Relaxed structures: Li4H3O3Br

The amount of Co in Li4H3O3Br was varied, by putting it in place of one Li atom (site 1 of 3) in cells of 44 and 22 atoms. In each cell the atoms and the lattice relaxed.

Li4H3O3Br (P21/m), relaxed in PBE (VASP):
{"group": "P2_1/m", "cell": {"a": 5.458, "b": 7.628, "c": 6.554, "beta": 93.9}, "sites": [["Br", "2e", 0.1638, 0.25, 0.3306], ["H", "2e", 0.1709, 0.75, 0.3639], ["H", "4f", 0.1925, 0.5304, 0.773], ["Li", "2e", 0.0746, 0.25, 0.9197], ["Li", "2e", 0.3977, 0.25, 0.6887], ["Li", "4f", 0.3514, 0.5222, 0.1331], ["O", "2e", 0.248, 0.75, 0.2338], ["O", "4f", 0.29, 0.0558, 0.8528]]}

Li4H3O3Br (P21/m), relaxed in PBEsol+U (SIESTA):
{"group": "P2_1/m", "cell": {"a": 5.377, "b": 7.478, "c": 6.44, "beta": 91.53}, "sites": [["Br", "2e", 0.1324, 0.25, 0.3363], ["H", "2e", 0.155, 0.75, 0.3773], ["H", "4f", 0.1884, 0.5371, 0.7743], ["Li", "2e", 0.0619, 0.25, 0.9202], ["Li", "2e", 0.3991, 0.25, 0.6773], ["Li", "4f", 0.3468, 0.5177, 0.1408], ["O", "2e", 0.2472, 0.75, 0.2455], ["O", "4f", 0.2883, 0.0527, 0.8533]]}

Co substituting for Li (site 1 of 3) in Li4H3O3Br (P21/m), 6.25% Co, spin-polarized, relaxed in PBE (VASP):
44
Lattice="-5.0081 0 -6.5958 5.8335 0 -6.523 5.4208 -7.6559 0.0364" pbc="T T T"
H 5.18 -7.427 -11.572
O 1.99 -1.914 -11.548
H 1.463 -1.914 -10.725
H 5.088 -5.766 -8.903
Br 5.071 -1.914 -8.768
Br -0.331 -1.914 -8.729
Li 2.71 -5.734 -8.578
Li 8.131 -5.75 -8.542
O 4.598 -5.76 -8.058
H 1.574 -3.585 -8.012
H 6.971 -3.612 -8.006
H 1.574 -0.243 -8.012
O 2.036 -7.215 -7.51
O 7.48 -7.231 -7.455
O 2.059 -4.252 -7.492
O 7.457 -4.268 -7.473
Li 3.98 -7.495 -7.402
Li 4.011 -4.026 -7.383
Li 9.432 -7.458 -7.346
Li 0.847 -5.726 -7.065
Li 6.268 -5.757 -7.029
Co 5.472 -1.914 -6.403
Li -0.025 -1.914 -6.007
Li 2.268 -3.663 -5.653
Li -3.222 -0.167 -5.709
Li 2.268 -0.165 -5.653
Li 7.62 -3.661 -5.636
O 4.216 -3.459 -5.552
O -1.261 -3.39 -5.597
O -1.261 -0.438 -5.597
O 4.216 -0.369 -5.552
H -0.783 -4.052 -5.065
H 4.638 -7.432 -5.029
H 4.767 -4.057 -5.012
O 1.685 -1.914 -5.023
Li -1.947 -1.914 -4.554
Li 3.642 -1.914 -4.553
Br 1.158 -5.735 -4.365
Br 6.579 -5.749 -4.329
H 1.24 -1.914 -4.155
H 4.675 -5.718 -2.344
O 4.185 -5.724 -1.499
H 1.138 -0.216 -1.483
Li 3.567 -3.989 -0.842

Co substituting for Li (site 1 of 3) in Li4H3O3Br (P21/m), 6.25% Co, spin-polarized, relaxed in PBEsol+U (SIESTA):
44
Lattice="-5.0496 0 -6.6383 5.5987 0 -6.3501 5.3241 -7.4502 0.1441" pbc="T T T"
Li 2.322 -3.608 -11.995
H 4.876 -7.145 -11.417
O 1.752 -1.863 -11.324
H 1.185 -1.863 -10.507
H 4.882 -5.626 -8.806
Br -0.362 -1.863 -8.702
Br 4.958 -1.863 -8.63
Li 2.466 -5.6 -8.501
Li 7.79 -5.576 -8.357
O 4.339 -5.611 -7.974
H 1.326 -3.445 -7.898
H 1.326 -0.28 -7.898
H 6.643 -3.425 -7.753
O 1.812 -7.073 -7.365
O 1.836 -4.118 -7.378
Li 3.772 -7.34 -7.299
Li 3.801 -3.862 -7.329
Li 9.125 -7.313 -7.185
O 7.16 -7.057 -7.234
O 7.136 -4.102 -7.221
Li 0.585 -5.586 -6.965
Li 5.909 -5.589 -6.821
Co 5.36 -1.863 -6.189
Li -0.049 -1.863 -5.968
O -1.313 -3.332 -5.583
O -1.313 -0.393 -5.583
Li -3.276 -0.117 -5.645
Li 2.105 -3.61 -5.522
O 4.062 -3.406 -5.474
O 4.062 -0.319 -5.474
Li 2.105 -0.115 -5.522
H -0.812 -4.005 -5.053
H 4.513 -7.171 -4.909
H 4.601 -4.03 -4.923
O 1.578 -1.863 -4.882
Li -1.974 -1.863 -4.477
Li 3.515 -1.863 -4.417
Br 0.896 -5.571 -4.257
Br 6.22 -5.605 -4.113
H 1.077 -1.863 -4.024
H 4.608 -5.549 -2.312
O 4.064 -5.564 -1.48
H 1.044 -0.3 -1.403
Li 3.498 -3.835 -0.805

Co substituting for Li (site 1 of 3) in Li4H3O3Br (P21/m), 12.5% Co, spin-polarized, relaxed in PBE (VASP):
22
Lattice="-5.3969 0 -0.0691 0.3726 0 -6.5722 0 -7.6652 0" pbc="T T T"
Co 0.041 -1.916 -6.407
Li -3.222 -3.682 -5.711
Li -3.222 -0.15 -5.711
O -1.268 -3.46 -5.613
O -1.268 -0.372 -5.613
H -0.732 -7.435 -5.065
H -0.732 -4.063 -5.065
O -3.806 -1.916 -5.066
Li -1.849 -1.916 -4.637
Br -4.285 -5.749 -4.413
H -4.305 -1.916 -4.227
H -0.738 -5.749 -2.386
Br -0.803 -1.916 -2.227
Li -3.117 -5.749 -2.067
O -1.236 -5.749 -1.546
H -4.258 -3.599 -1.509
H -4.258 -0.234 -1.509
O -3.781 -7.23 -0.984
O -3.781 -4.268 -0.984
Li -1.831 -7.482 -0.877
Li -1.831 -4.016 -0.877
Li -4.985 -5.749 -0.558

Co substituting for Li (site 1 of 3) in Li4H3O3Br (P21/m), 12.5% Co, spin-polarized, relaxed in PBEsol+U (SIESTA):
22
Lattice="-5.2771 0 -0.1691 0.2422 0 -6.5392 0 -7.4147 0" pbc="T T T"
Co 0.046 -1.854 -6.357
Li -3.243 -3.614 -5.687
O -1.284 -3.394 -5.67
O -1.284 -0.314 -5.67
Li -3.243 -0.094 -5.687
H -0.754 -7.108 -5.107
H -0.754 -4.014 -5.107
O -3.766 -1.854 -5.044
Li -1.833 -1.854 -4.624
Br -4.402 -5.561 -4.416
H -4.307 -1.854 -4.21
H -0.728 -5.561 -2.471
Br -0.677 -1.854 -2.288
Li -3.146 -5.561 -2.147
O -1.276 -5.561 -1.643
H -4.27 -3.401 -1.536
H -4.27 -0.306 -1.536
Li -1.81 -7.301 -0.985
O -3.776 -7.04 -1.009
O -3.776 -4.082 -1.009
Li -1.81 -3.821 -0.985
Li -5.024 -5.561 -0.605
